Relaxed structures: SrZn2InGa

Films of SrZn2InGa were cut with (010) or (100) faces. Each has the bulk's composition, and bare surfaces. Indices refer to the conventional cell of the ordered crystal (Imm2). On the tetragonal axes of the simpler crystal in which Zn and Ga aren't told apart, (010) is of the type {100} and (100) is of the type {100}. The in-plane lattice was held at the bulk's, and all atoms relaxed.

SrZn2InGa (Imm2), relaxed in PBEsol:
{"group": "Imm2", "cell": {"a": 4.349, "b": 4.349, "c": 11.255}, "sites": [["Ga", "2b", 0, 0.5, 0.393], ["In", "2a", 0, 0, 0.2497], ["Sr", "2b", 0, 0.5, 0.0011], ["Zn", "2a", 0, 0, 0.7514], ["Zn", "2b", 0, 0.5, 0.6127]]}

SrZn2InGa (Imm2), relaxed in r2SCAN+D4:
{"group": "Imm2", "cell": {"a": 4.372, "b": 4.372, "c": 11.294}, "sites": [["Ga", "2a", 0, 0, 0.3924], ["In", "2b", 0, 0.5, 0.2497], ["Sr", "2a", 0, 0, 0.0011], ["Zn", "2a", 0, 0, 0.6126], ["Zn", "2b", 0, 0.5, 0.7518]]}

The (010) surface of SrZn2InGa (Imm2), 8.7 Å film, relaxed in r2SCAN:
20
Lattice="4.3923 0 0 0 11.3272 0 0 0 19.5258" pbc="T T F"
In 0 2.786 6.33
Ga 2.196 9.831 6.392
Zn 2.196 1.088 6.549
Sr 2.196 5.914 6.488
Zn 0 8.591 6.624
Ga 0 4.509 8.425
Zn 2.196 2.916 8.527
Zn 0 6.997 8.686
Sr 0 11.304 8.665
In 2.196 8.54 8.902
In 0 2.877 10.624
Zn 2.196 1.333 10.84
Sr 2.196 5.64 10.861
Zn 0 8.579 10.999
Ga 2.196 10.173 11.101
Zn 2.196 2.928 12.901
Sr 0 0.25 13.037
Zn 0 6.752 12.976
Ga 0 4.167 13.134
In 2.196 8.45 13.195

The (010) surface of SrZn2InGa (Imm2), 8.7 Å film, relaxed in PBEsol:
20
Lattice="4.3477 0 0 0 11.2548 0 0 0 19.5258" pbc="T T F"
In 0 2.787 6.341
Ga 2.174 9.789 6.367
Sr 2.174 5.853 6.534
Zn 2.174 1.096 6.554
Zn 0 8.515 6.662
Ga 0 4.472 8.459
Zn 2.174 2.876 8.558
Zn 0 6.942 8.724
Sr 0 11.247 8.66
In 2.174 8.499 8.871
In 0 2.872 10.655
Zn 2.174 1.314 10.802
Sr 2.174 5.62 10.865
Zn 0 8.503 10.968
Ga 2.174 10.1 11.067
Zn 2.174 2.887 12.864
Sr 0 0.226 12.992
Zn 0 6.724 12.972
Ga 0 4.162 13.159
In 2.174 8.414 13.185

The (010) surface of SrZn2InGa (Imm2), 8.7 Å film, relaxed in r2SCAN+D4:
20
Lattice="4.3719 0 0 0 11.2929 0 0 0 19.5258" pbc="T T F"
In 0 2.793 6.327
Ga 2.186 9.81 6.383
Zn 2.186 1.095 6.541
Sr 2.186 5.881 6.484
Zn 0 8.561 6.639
Ga 0 4.488 8.442
Zn 2.186 2.899 8.541
Zn 0 6.967 8.698
Sr 0 11.278 8.662
In 2.186 8.516 8.884
In 0 2.87 10.641
Zn 2.186 1.321 10.827
Sr 2.186 5.632 10.864
Zn 0 8.546 10.984
Ga 2.186 10.135 11.084
Zn 2.186 2.914 12.887
Sr 0 0.234 13.042
Zn 0 6.741 12.985
Ga 0 4.163 13.143
In 2.186 8.439 13.199

The (100) surface of SrZn2InGa (Imm2), 8.7 Å film, relaxed in r2SCAN:
20
Lattice="11.3272 0 0 0 4.3933 0 0 0 19.5218" pbc="T T F"
In 8.496 0 6.265
Zn 1.253 2.197 6.456
Sr 5.731 2.197 6.5
Ga 10.022 2.197 6.491
Zn 2.715 0 6.658
Ga 4.508 0 8.583
Zn 7.025 0 8.564
Sr 11.325 0 8.607
In 2.862 2.197 8.698
Zn 8.541 2.197 8.721
Zn 2.877 0 10.801
In 8.525 0 10.824
Sr 5.662 2.197 10.915
Ga 10.172 2.197 10.939
Zn 1.361 2.197 10.957
Zn 8.379 2.197 12.864
Sr 0.067 0 13.022
Ga 4.358 0 13.031
Zn 6.916 0 13.066
In 2.832 2.197 13.257

The (100) surface of SrZn2InGa (Imm2), 8.7 Å film, relaxed in PBEsol:
20
Lattice="11.2548 0 0 0 4.3509 0 0 0 19.5218" pbc="T T F"
In 8.417 0 6.286
Zn 1.27 2.175 6.463
Sr 5.665 2.175 6.544
Ga 9.982 2.175 6.496
Zn 2.714 0 6.683
Sr 0.006 0 8.606
Ga 4.482 0 8.627
Zn 6.972 0 8.57
In 2.834 2.175 8.72
Zn 8.48 2.175 8.703
Zn 2.853 0 10.819
In 8.461 0 10.801
Sr 5.633 2.175 10.916
Ga 10.109 2.175 10.895
Zn 1.345 2.175 10.952
Zn 8.342 2.175 12.839
Sr 0.038 0 12.978
Ga 4.355 0 13.026
Zn 6.897 0 13.058
In 2.79 2.175 13.236
